Computed properties of Ga8TeSe4S3 (P3m1)

The starting structure is that of GaSe (P6_3mc), with 3/8 of the Se replaced by S and 1/8 of the Se replaced by Te in one ordered arrangement.

Method
The geometry is from HSE06+D3 (VASP, 450 eV cutoff) under symmetry constraints. Single-point runs followed with G0W0@r2SCAN (VASP).

Computing times, on virtual CPUs of a shared AMD EPYC server
Method | k-points | One run
HSE06+D3 (VASP) | 4×4×1 | 16 min on 16 CPUs
r2SCAN+D3(BJ) (VASP) | 8×8×1 | 4.2 min on 6 CPUs
MS0 (VASP) | 8×8×1 | 13 min on 2 CPUs
G0W0@r2SCAN (VASP) | 4×4×1 | 25 min on 16 CPUs
evGW0@r2SCAN (VASP) | 4×4×1 | 38 min on 16 CPUs
One run is the wall time to compute the 16-atom cell from scratch, at fixed geometry with those k-points, plus any analysis of its bands, orbitals and charges, which differs between methods. Semilocal runs correct the energies, forces and stresses of HSE06+D3 (VASP) for a coarse k-mesh, and a single run's time leaves them out.

The G0W0@r2SCAN gap is rough, as its basis and k-mesh aren't fully converged. Spin-orbit coupling is left out of the properties listed below, though the crystal holds Te. HSE06+D3 (VASP): In tests on layered crystals, this functional mostly had a layer's own lattice within 1%, but put the layers 2 to 3% too far apart. The HSE06+D3 k-mesh is coarse, which can put its gap about 0.1 eV off.

Properties
Property | Method and value
Band gap (eV) | HSE06+D3 gives 1.10, G0W0@r2SCAN gives 1.49
Volume per atom (Å³) | HSE06+D3 gives 24.56

In HSE06+D3 the gap is direct; the valence edge is mainly Te p. The self-consistent evGW0@r2SCAN in the program VASP gives a band gap of 1.51 eV. Rev-vdW-DF2 in the program VASP disagrees on the band gap, giving 0.13 eV. PBEsol+D3 in the program GPAW disagrees on the band gap, giving 0.23 eV.

Stability
At 0 K, the machine-learned potential PET-OMAD-S+D3(BJ) finds no imaginary vibration in a supercell of 64 atoms.

Structure
The crystal is trigonal (P3m1). Its primitive cell in POSCAR format:
Ga8TeSe4S3
1.0
-1.8678 3.2351 0
-1.8678 -3.2351 0
0 0 32.5171
S Ga Se Te
3 8 4 1
Direct
0.3333 0.6667 0.6765
0.3333 0.6667 0.1866
0.6667 0.3333 0.4322
0.6667 0.3333 0.2173
0.3333 0.6667 0.5383
0 0 0.7071
0.3333 0.6667 0.0352
0.6667 0.3333 0.2927
0 0 0.7826
0.3333 0.6667 0.9602
0.3333 0.6667 0.4628
0 0 0.9243
0.3333 0.6667 0.3284
0.6667 0.3333 0.5739
0.3333 0.6667 0.8183
0 0 0.0785